Relaxed structures: Bi2Se2Te

The amount of Lu in Bi2Se2Te was varied, by putting it in place of one Bi atom in cells of 35, 20 and 10 atoms. In each cell the atoms and the lattice relaxed.

Bi2Se2Te (R-3m), relaxed in rev-vdW-DF2 (CP2K):
{"group": "R-3m", "cell": {"a": 4.316, "c": 29.381}, "sites": [["Bi", "6c", 0, 0, 0.4063], ["Se", "6c", 0, 0, 0.2079], ["Te", "3a", 0, 0, 0]]}

Lu substituting for Bi in Bi2Se2Te (R-3m), 7.14% Lu, relaxed in HSE06+D3 (VASP):
{"group": "R3", "cell": {"a": 11.141, "c": 30.003}, "sites": [["Bi", "3a", 0, 0, 0.7397], ["Bi", "9b", 0.0484, 0.2391, 0.4057], ["Bi", "9b", 0.049, 0.2396, 0.2135], ["Bi", "9b", 0.1425, 0.7147, 0.547], ["Bi", "9b", 0.1433, 0.7148, 0.7398], ["Lu", "3a", 0, 0, 0.5432], ["Se", "3a", 0, 0, 0.3562], ["Se", "3a", 0, 0, 0.9298], ["Se", "9b", 0.0457, 0.2373, 0.0236], ["Se", "9b", 0.0459, 0.2302, 0.5931], ["Se", "9b", 0.1429, 0.7154, 0.3566], ["Se", "9b", 0.1429, 0.7145, 0.9297], ["Te", "3a", 0, 0, 0.1426], ["Te", "9b", 0.0474, 0.2381, 0.8094], ["Te", "9b", 0.146, 0.7131, 0.1444]]}

Lu substituting for Bi in Bi2Se2Te (R-3m), 7.14% Lu, relaxed in rVV10 (our DFT code):
{"group": "R3", "cell": {"a": 11.421, "c": 29.677}, "sites": [["Bi", "3a", 0, 0, 0.7375], ["Bi", "9b", 0.0482, 0.2395, 0.4033], ["Bi", "9b", 0.0501, 0.2402, 0.2157], ["Bi", "9b", 0.1421, 0.7148, 0.5492], ["Bi", "9b", 0.1424, 0.7138, 0.7377], ["Lu", "3a", 0, 0, 0.5452], ["Se", "3a", 0, 0, 0.352], ["Se", "3a", 0, 0, 0.9339], ["Se", "9b", 0.0453, 0.2368, 0.0195], ["Se", "9b", 0.0454, 0.2264, 0.5966], ["Se", "9b", 0.1424, 0.7146, 0.3525], ["Se", "9b", 0.1434, 0.7153, 0.9339], ["Te", "3a", 0, 0, 0.1432], ["Te", "9b", 0.0479, 0.2383, 0.8096], ["Te", "9b", 0.1475, 0.7128, 0.1447]]}

Lu substituting for Bi in Bi2Se2Te (R-3m), 7.14% Lu, relaxed in r2SCAN+D3(BJ) (our DFT code):
{"group": "R3", "cell": {"a": 11.186, "c": 29.926}, "sites": [["Bi", "3a", 0, 0, 0.8821], ["Bi", "9b", 0.0483, 0.2392, 0.548], ["Bi", "9b", 0.0494, 0.24, 0.3568], ["Bi", "9b", 0.1422, 0.7149, 0.6904], ["Bi", "9b", 0.1428, 0.7143, 0.8823], ["Lu", "3a", 0, 0, 0.6865], ["Se", "3a", 0, 0, 0.0734], ["Se", "3a", 0, 0, 0.4982], ["Se", "9b", 0.0453, 0.2371, 0.1656], ["Se", "9b", 0.0455, 0.228, 0.7365], ["Se", "9b", 0.1427, 0.7151, 0.4985], ["Se", "9b", 0.143, 0.7147, 0.0735], ["Te", "3a", 0, 0, 0.2857], ["Te", "9b", 0.0476, 0.238, 0.9523], ["Te", "9b", 0.1468, 0.713, 0.2874]]}

Lu substituting for Bi in Bi2Se2Te (R-3m), 7.14% Lu, relaxed in r2SCAN+D4 (our DFT code):
{"group": "R3", "cell": {"a": 11.204, "c": 30.142}, "sites": [["Bi", "3a", 0, 0, 0.8318], ["Bi", "9b", 0.0477, 0.8095, 0.4983], ["Bi", "9b", 0.0482, 0.8089, 0.691], ["Bi", "9b", 0.1425, 0.4274, 0.8325], ["Bi", "9b", 0.1428, 0.4267, 0.0245], ["Lu", "3a", 0, 0, 0.0282], ["Se", "3a", 0, 0, 0.2153], ["Se", "3a", 0, 0, 0.6416], ["Se", "9b", 0.048, 0.8096, 0.3082], ["Se", "9b", 0.0485, 0.8094, 0.8816], ["Se", "9b", 0.1415, 0.4296, 0.2146], ["Se", "9b", 0.1508, 0.4386, 0.6452], ["Te", "3a", 0, 0, 0.4287], ["Te", "9b", 0.0463, 0.8135, 0.0935], ["Te", "9b", 0.1429, 0.4286, 0.4286]]}

Lu substituting for Bi in Bi2Se2Te (R-3m), 12.5% Lu, relaxed in HSE06+D3 (VASP):
{"group": "R3m", "cell": {"a": 8.433, "c": 30.102}, "sites": [["Bi", "3a", 0, 0, 0.0961], ["Bi", "9b", 0.1669, 0.3339, 0.2374], ["Bi", "9b", 0.1673, 0.3346, 0.4307], ["Lu", "3a", 0, 0, 0.9004], ["Se", "3a", 0, 0, 0.2869], ["Se", "3a", 0, 0, 0.7145], ["Se", "9b", 0.0018, 0.5009, 0.7147], ["Se", "9b", 0.1717, 0.3434, 0.6166], ["Te", "3a", 0, 0, 0.5003], ["Te", "9b", 0.0067, 0.5034, 0.5012]]}

Lu substituting for Bi in Bi2Se2Te (R-3m), 12.5% Lu, relaxed in rVV10 (our DFT code):
{"group": "R3m", "cell": {"a": 8.621, "c": 29.532}, "sites": [["Bi", "3a", 0, 0, 0.5946], ["Bi", "9b", 0.0002, 0.5001, 0.4065], ["Bi", "9b", 0.1671, 0.3342, 0.9276], ["Lu", "3a", 0, 0, 0.4034], ["Se", "3a", 0, 0, 0.2089], ["Se", "3a", 0, 0, 0.7923], ["Se", "9b", 0.0024, 0.5012, 0.2096], ["Se", "9b", 0.174, 0.348, 0.1211], ["Te", "3a", 0, 0, 0.0004], ["Te", "9b", 0.0087, 0.5044, 0.002]]}

Lu substituting for Bi in Bi2Se2Te (R-3m), 12.5% Lu, relaxed in r2SCAN+D3(BJ) (our DFT code):
{"group": "R3m", "cell": {"a": 8.448, "c": 29.78}, "sites": [["Bi", "3a", 0, 0, 0.0959], ["Bi", "9b", 0.1668, 0.3336, 0.2383], ["Bi", "9b", 0.1672, 0.3344, 0.4296], ["Lu", "3a", 0, 0, 0.9015], ["Se", "3a", 0, 0, 0.2889], ["Se", "3a", 0, 0, 0.7122], ["Se", "9b", 0.002, 0.501, 0.7129], ["Se", "9b", 0.1732, 0.3463, 0.6181], ["Te", "3a", 0, 0, 0.5003], ["Te", "9b", 0.0077, 0.5038, 0.5016]]}

Lu substituting for Bi in Bi2Se2Te (R-3m), 12.5% Lu, relaxed in r2SCAN+D4 (our DFT code):
{"group": "R3m", "cell": {"a": 8.461, "c": 29.995}, "sites": [["Bi", "3a", 0, 0, 0.4038], ["Bi", "9b", 0.0003, 0.5001, 0.5955], ["Bi", "9b", 0.001, 0.5005, 0.4033], ["Lu", "3a", 0, 0, 0.5989], ["Se", "3a", 0, 0, 0.2119], ["Se", "3a", 0, 0, 0.787], ["Se", "9b", 0.0129, 0.5065, 0.216], ["Se", "9b", 0.1677, 0.3354, 0.1197], ["Te", "3a", 0, 0, 0.9997], ["Te", "9b", 0.1706, 0.3411, 0.3317]]}

Lu substituting for Bi in Bi2Se2Te (R-3m), 12.5% Lu, relaxed in rev-vdW-DF2 (CP2K):
{"group": "R3m", "cell": {"a": 8.594, "c": 29.391}, "sites": [["Bi", "3a", 0, 0, 0.5955], ["Bi", "9b", 0.0006, 0.5003, 0.406], ["Bi", "9b", 0.1671, 0.3342, 0.9271], ["Lu", "3a", 0, 0, 0.4056], ["Se", "3a", 0, 0, 0.2079], ["Se", "3a", 0, 0, 0.7924], ["Se", "9b", 0.0036, 0.5018, 0.209], ["Se", "9b", 0.1739, 0.3478, 0.1216], ["Te", "3a", 0, 0, 0.0001], ["Te", "9b", 0.0121, 0.5061, 0.0025]]}

Lu substituting for Bi in Bi2Se2Te (R-3m), 25% Lu, relaxed in HSE06+D3 (VASP):
10
Lattice="4.1952 0 0 -2.0976 -3.6331 0 2.0976 1.211 -20.0814" pbc="T T T"
Te 0 -2.422 -20.048
Bi 4.195 0 -17.95
Se 2.098 -1.211 -16.441
Se 0 -2.422 -13.584
Bi 4.195 0 -12.113
Te 2.098 -1.211 -9.958
Lu 0 -2.422 -7.959
Se 4.195 0 -6.699
Se 2.098 -1.211 -3.593
Bi 0 -2.422 -2.104

Lu substituting for Bi in Bi2Se2Te (R-3m), 25% Lu, relaxed in rVV10 (our DFT code):
10
Lattice="4.2783 0 0 -2.1391 -3.7051 0 2.1391 1.235 -19.8037" pbc="T T T"
Te 0 -2.47 -19.762
Bi 4.278 0 -17.625
Se 2.139 -1.235 -16.053
Se 0 -2.47 -13.531
Bi 4.278 0 -12.009
Te 2.139 -1.235 -9.775
Lu 0 -2.47 -7.785
Se 4.278 0 -6.525
Se 2.139 -1.235 -3.696
Bi 0 -2.47 -2.158

Lu substituting for Bi in Bi2Se2Te (R-3m), 25% Lu, relaxed in r2SCAN+D3(BJ) (our DFT code):
10
Lattice="4.1982 0 0 -2.0991 -3.6357 0 2.0991 1.2119 -19.9182" pbc="T T T"
Te 0 -2.424 -19.894
Bi 4.198 0 -17.786
Se 2.099 -1.212 -16.257
Se 0 -2.424 -13.509
Bi 4.198 0 -12.021
Te 2.099 -1.212 -9.841
Lu 0 -2.424 -7.863
Se 4.198 0 -6.616
Se 2.099 -1.212 -3.636
Bi 0 -2.424 -2.128

Lu substituting for Bi in Bi2Se2Te (R-3m), 25% Lu, relaxed in r2SCAN+D4 (our DFT code):
10
Lattice="4.206 0 0 -2.103 -3.6425 0 2.103 1.2142 -20.0634" pbc="T T T"
Te 0 -2.428 -20.037
Bi 4.206 0 -17.924
Se 2.103 -1.214 -16.397
Se 0 -2.428 -13.587
Bi 4.206 0 -12.1
Te 2.103 -1.214 -9.918
Lu 0 -2.428 -7.935
Se 4.206 0 -6.69
Se 2.103 -1.214 -3.634
Bi 0 -2.428 -2.127
